Relaxed structures: NbRuRhAl

The outermost plane of Al on both faces of a (110) film of NbRuRhAl was replaced by Ti, Cu or Ga. The film has 16 atoms in its cell. They relaxed, at the in-plane lattice that an earlier step gave it.

A (110) film of NbRuRhAl, about 8 Å thick, relaxed in PBEsol:
16
Lattice="6.4092 0 0 0 4.2312 0 0 0 19.3406" pbc="T T F"
Nb 3.001 2.116 6.336
Al 6.38 2.116 6.342
Ru 1.573 0 6.605
Rh 4.941 0 6.636
Nb 3.196 0 8.528
Al 0.02 0 8.641
Ru 1.633 2.116 8.6
Rh 4.893 2.116 8.597
Ru 1.633 0 10.741
Rh 4.893 0 10.743
Al 0.02 2.116 10.7
Nb 3.196 2.116 10.812
Ru 1.573 2.116 12.736
Rh 4.941 2.116 12.705
Nb 3.001 0 13.005
Al 6.38 0 12.998

A (110) film of NbRuRhAl, about 8 Å thick, with Ti for the outermost Al, relaxed in PBEsol:
16
Lattice="6.4092 0 0 0 4.2312 0 0 0 19.6697" pbc="T T F"
Nb 3.103 2.116 6.528
Ti 0.039 2.116 6.633
Ru 1.613 0 6.712
Rh 4.866 0 6.783
Nb 3.153 0 8.734
Ru 1.543 2.116 8.745
Al 0.004 0 8.765
Rh 4.907 2.116 8.783
Ru 1.543 0 10.924
Rh 4.907 0 10.887
Al 0.004 2.116 10.905
Nb 3.153 2.116 10.935
Rh 4.866 2.116 12.886
Ti 0.039 0 13.037
Ru 1.613 2.116 12.958
Nb 3.103 0 13.141

A (110) film of NbRuRhAl, about 8 Å thick, with Cu for the outermost Al, relaxed in PBEsol:
16
Lattice="6.4092 0 0 0 4.2312 0 0 0 19.6697" pbc="T T F"
Cu 0.029 2.116 6.542
Nb 3.029 2.116 6.521
Ru 1.562 0 6.803
Rh 4.897 0 6.823
Nb 3.195 0 8.685
Al 0.004 0 8.807
Ru 1.636 2.116 8.769
Rh 4.877 2.116 8.756
Ru 1.636 0 10.901
Rh 4.877 0 10.914
Al 0.004 2.116 10.863
Nb 3.195 2.116 10.984
Rh 4.897 2.116 12.847
Ru 1.562 2.116 12.867
Cu 0.029 0 13.127
Nb 3.029 0 13.148

A (110) film of NbRuRhAl, about 8 Å thick, with Ga for the outermost Al, relaxed in PBEsol:
16
Lattice="6.4092 0 0 0 4.2312 0 0 0 19.6697" pbc="T T F"
Ga 6.387 2.116 6.397
Nb 2.98 2.116 6.516
Ru 1.548 0 6.787
Rh 4.964 0 6.812
Nb 3.204 0 8.695
Rh 4.897 2.116 8.75
Al 0.018 0 8.828
Ru 1.638 2.116 8.768
Al 0.018 2.116 10.841
Ru 1.638 0 10.902
Rh 4.897 0 10.92
Nb 3.204 2.116 10.974
Ru 1.548 2.116 12.883
Rh 4.964 2.116 12.858
Nb 2.98 0 13.154
Ga 6.387 0 13.272
